Crystal record: V3Mn (Cmmm)

This crystal was derived from Ti3Mn (Cmmm; itself made from Ti by substitution) by replacing Ti by V.

The geometry is from PBE (VASP, 500 eV cutoff) under symmetry constraints. Values from the machine-learned potential PET-OMat-S follow a separate relaxation.

Computing times, on virtual CPUs of a shared server
Method | k-points | One run
PBE (VASP) | 15×15×5 | 2.2 min on 2 CPUs
PET-OMat-S | n/a | under 1 s on 1 CPU
One run is the wall time to compute the 4-atom cell from scratch, at fixed geometry with those k-points, plus any analysis of its bands, orbitals and charges, which differs between methods.

The density of states is a broadened average over interpolated bands, and can be 20% or more from the value at the Fermi level itself. The properties listed below are for a state with no moment on Mn. The formation energy's elemental references include antiferromagnetic fcc Mn. The Fermi velocity is from interpolated bands, which at times puts it 10 to 20% too low.

The crystal is orthorhombic (Cmmm). Its primitive cell in JSON:
{"lattice_angstrom": [[1.4658, -2.1202, 0.0], [1.4658, 2.1202, 0.0], [0.0, 0.0, 8.1403]], "species": ["V", "V", "V", "Mn"], "fractional": [[0.0, 0.0, 0.7372], [0.0, 0.0, 0.2628], [0.5, 0.5, 0.0], [0.5, 0.5, 0.5]]}

Property | PBE | PET-OMat-S
Formation energy (eV/atom) | −0.106 | −0.098
Volume per atom (Å³) | 12.65 | 12.66
Bulk modulus (GPa) | n/a | 192
Density of states at E_F (states/eV per atom) | 0.98 | n/a
Mean Fermi velocity (10⁵ m/s) | 3.6 | n/a

It has no band gap in PBE, and the states at the Fermi level are mainly V d and Mn d.

At 0 K, PET-OMat-S finds no imaginary vibration in a supercell of 64 atoms.